Relaxed structures: InN

One point defect at a time was put into strained InN: N vacancy; In vacancy. The perfect cell has 32 atoms. Its lattice was held, and the atoms relaxed.

InN (I4/mmm), under -2.4% of biaxial strain in the (001) plane, relaxed in PBEsol (Quantum ESPRESSO):
{"group": "I4/mmm", "cell": {"a": 3.209, "c": 4.736}, "sites": [["In", "2a", 0, 0, 0], ["N", "2b", 0, 0, 0.5]]}

A neutral N vacancy in InN (I4/mmm), under -2.4% of biaxial strain in the (001) plane, 32-atom cell, relaxed in PBEsol (Quantum ESPRESSO):
{"group": "I4/mmm", "cell": {"a": 9.077, "c": 9.471}, "sites": [["In", "4d", 0, 0.5, 0.25], ["In", "4e", 0, 0, 0.2444], ["In", "8f", 0.25, 0.25, 0.25], ["In", "8i", 0, 0.2513, 0], ["In", "8j", 0, 0.2485, 0.5], ["N", "2a", 0, 0, 0], ["N", "4c", 0, 0.5, 0], ["N", "8h", 0.2492, 0.2492, 0.5], ["N", "16n", 0, 0.2491, 0.2507]]}

A neutral In vacancy in InN (I4/mmm), under -2.4% of biaxial strain in the (001) plane, 32-atom cell, relaxed in PBEsol (Quantum ESPRESSO):
{"group": "I4/mmm", "cell": {"a": 9.077, "c": 9.471}, "sites": [["In", "2b", 0, 0, 0.5], ["In", "4c", 0, 0.5, 0], ["In", "8h", 0.2453, 0.2453, 0], ["In", "16n", 0, 0.2467, 0.2454], ["N", "4d", 0, 0.5, 0.25], ["N", "4e", 0, 0, 0.2696], ["N", "8f", 0.25, 0.25, 0.25], ["N", "8i", 0, 0.2637, 0], ["N", "8j", 0, 0.2507, 0.5]]}
